Cs2K2NiO4 (Cm)

This crystal was derived from Rb4NiO4 (C2/m) by replacing Rb by Cs, then replacing 50% of the Cs by K in an ordered pattern.

Method
We optimised the atoms and lattice with plane-wave HSE06 in VASP, keeping the symmetry. We then ran PBEsol+SOC (VASP) on the result. For comparison we relaxed it with r2SCAN (VASP).

Computing times, on virtual CPUs of a shared Intel Xeon server
Method | k-points | One run
HSE06 (VASP) | 3×3×2 | 9.1 min on 16 CPUs
r2SCAN (VASP) | 6×6×5 | 5.8 min on 16 CPUs
PBEsol+SOC (VASP) | 6×6×5 | 3.6 min on 12 CPUs
One run is the wall time to compute the 9-atom cell from scratch, at fixed geometry with those k-points, plus any analysis of its bands, orbitals and charges, which differs between methods. Semilocal runs correct the energies, forces and stresses of HSE06 (VASP) for a coarse k-mesh, and a single run's time leaves them out.

The HSE06 k-mesh is coarse, which can put its gap about 0.1 eV off. Bulk Cs2K2NiO4 was computed with parallel spins. At its relaxed geometry under PBEsol, one antiparallel start ends about 45 meV per magnetic atom higher, and no other order was tried.

Properties
Property | HSE06 | r2SCAN | PBEsol+SOC
Band gap (eV) | 1.51 | 0.28 | 0.00
Formation energy (eV/atom) | −1.024 | −1.215 | n/a
Spin moment per atom (μB) | 0.22 | 0.22 | 0.22
Volume per atom (Å³) | 21.77 | 21.14 | n/a

PBEsol+DMFT in the program w2dynamics has no result, as its Monte Carlo chains stayed in different states.

Stability
At 0 K, the machine-learned potential PET-OMat-S finds no imaginary vibration in a supercell of 72 atoms. Its HSE06 energy of mixing from Cs4NiO4 and K4NiO4 in the C2/m structure is +24 meV/atom.

Structure
The crystal is monoclinic (Cm). Its primitive cell in POSCAR format:
Cs2K2NiO4
1.0
4.9345 -3.2187 -0.2924
4.9345 3.2187 -0.2924
-2.1831 0 6.2967
O Ni K Cs
4 1 2 2
Direct
0.9089 0.299 0.1764
0.0816 0.682 0.8188
0.682 0.0816 0.8188
0.299 0.9089 0.1764
0.9927 0.9927 0.9979
0.2143 0.2143 0.5633
0.6131 0.6131 0.8774
0.8274 0.8274 0.4225
0.3811 0.3811 0.1483